Crystal record: PdSnSeS2 (C2/m)

PdSnSeS2 was modelled from PdSnSe3 (C2/m) by replacing 66.7% of the Se by S in an ordered pattern.

Method
The geometry is from r2SCAN+rVV10 (our DFT code, 500 eV cutoff) under symmetry constraints. Single-point runs followed with the hybrid HSE06 (our DFT code). Values from rVV10 (our DFT code) follow a separate relaxation.

Computing times, on virtual CPUs of a shared AMD EPYC server
Method | k-points | One run
r2SCAN+rVV10 (our DFT code) | 6×6×3 | 72 s on 1 CPU
r2SCAN+rVV10 (VASP) | 6×6×3 | not given
rVV10 (our DFT code) | 6×6×3 | 52 s on 1 CPU
revTPSS (VASP) | 6×6×3 | not given
SCAN+rVV10 (VASP) | 6×6×3 | not given
HSE06 (our DFT code) | 4×4×2 | 47 s on 2 CPUs
DSH (VASP) | 4×4×2 | not given
One run is the wall time to compute the 10-atom cell from scratch, at fixed geometry with those k-points, plus any analysis of its bands, orbitals and charges, which differs between methods. One run of DSH (VASP) leaves out the run for its permittivity.

The formation energy's elemental references include the S8 molecule.

Structure
The crystal is monoclinic (C2/m). Its primitive cell in POSCAR format:
PdSnSeS2
1.0
0 -3.6436 0
-7.4307 1.8218 0.2245
2.8463 0 -9.0955
S Se Pd Sn
4 2 2 2
Direct
0.8673 0.7346 0.0132
0.1327 0.2654 0.9868
0.6755 0.351 0.6473
0.3245 0.649 0.3527
0.5987 0.1973 0.3013
0.4013 0.8027 0.6987
0.8767 0.7535 0.5175
0.1233 0.2465 0.4825
0.5829 0.1658 0.8145
0.4171 0.8342 0.1855

Sn has 3 S at 2.40 to 2.42 and 1 Se at 2.56 Å; Pd has 2 S at 2.36 and 2 Se at 2.45 Å.

Properties
Property | r2SCAN+rVV10 | HSE06 | rVV10
Band gap (eV) | 1.06 | 1.81 | 0.71
Formation energy (eV/atom) | −0.450 | n/a | −0.383
Volume per atom (Å³) | 24.39 | n/a | 25.10
Bulk modulus (GPa) | n/a | n/a | 31
Harmonic-mean electron mass (m_e) | 0.351 | n/a | 0.314
Harmonic-mean hole mass (m_e) | 1.04 | n/a | 1.31

In r2SCAN+rVV10 the gap is indirect; the valence edge is mainly S p, Pd d and Se p.

Stability
At 0 K, r2SCAN+rVV10 finds no imaginary vibration at the zone centre. Its r2SCAN+rVV10 energy of mixing from PdSnSe3 and PdSnS3 in the C2/m structure is −3 meV/atom.